Orthorhombic MgCrAs from first principles

The starting structure is that of MgCuP (Pnma), with Cu replaced by Cr, and P replaced by As.

VASP relaxed the atoms and the lattice in PBE, with PBE PAW potentials (Mg, Cr_pv, As), a 520 eV cutoff, Gaussian smearing of 0.1 eV and 4×7×4 k-points along the computed cell's own vectors. The spins are collinear and spin–orbit coupling is left out, so no moment has an orbital part. An atom's moment is the part within a sphere round it, so the atoms' moments needn't add up to the cell's. In a test, such moments on V to Ni lay typically 0.2 to 0.4 μB from measured ordered moments. In a test, a search of spin orders like the one below ended with antiparallel spins for three in four known antiferromagnets, and with parallel ones for seven in eight ferromagnets.

Computing times, on virtual CPUs of a shared server
Method | k-points | Work | Runs | Total CPU time
PBE (VASP) | 4×7×4 | 1 cell of 12 atoms, relaxed | 15 | 5.5 h
A total includes any relaxation, mostly from another method's geometry, and further runs for band edges, spin states, other properties or references, whose cells and meshes can differ.

The PBE formation energy is against the pure elements, each relaxed by the same method, and has no fitted corrections. In a test on known compounds, such values lay typically 0.05 eV per atom from measured enthalpies, and over 0.18 in one case of ten. It doesn't show whether the crystal is stable against other compounds.

The crystal is orthorhombic (Pnma). Its 12-atom cell in extended XYZ format, in Å:
12
Lattice="6.931 0 0 0 3.9825 0 0 0 7.4998" pbc="T T T"
Mg 6.703 2.987 5.072
Mg 0.227 0.996 2.428
Mg 3.238 2.987 6.178
Mg 3.693 0.996 1.322
Cr 4.181 0.996 4.14
Cr 0.715 0.996 7.109
Cr 6.216 2.987 0.39
Cr 2.75 2.987 3.36
As 5.231 2.987 2.786
As 5.166 0.996 6.536
As 1.7 0.996 4.714
As 1.765 2.987 0.964

Spin moments in μB, in the same order of atoms:
PBE: −0.01 0.01 −0.01 0.01 2.89 2.89 −2.89 −2.89 0.02 −0.02 −0.02 0.02

Property | Method and value
Net spin moment of the 12-atom cell | PBE gives 0.00 μB
Formation energy | PBE gives −0.243 eV/atom
Volume | PBE gives 17.25 Å³ per atom

In PBE the state given has antiparallel spins that cancel, and no gap or one of under 0.1 eV. Its spins started with sizes of 3 μB on Cr. The crystal was first relaxed from a start with parallel spins, and two other patterns of signs were then tried at that geometry. The lower lay 63 meV per atom of Cr below the first state, so it was relaxed in its turn and is the one given. The first had no atom with a moment of 0.1 μB or more, with a net moment of 0.00 μB for this cell. An order that wasn't tried may lie lower. The relaxation kept the symmetry of the atoms and their starting spins. Any distortions of under 0.02 Å were then averaged out.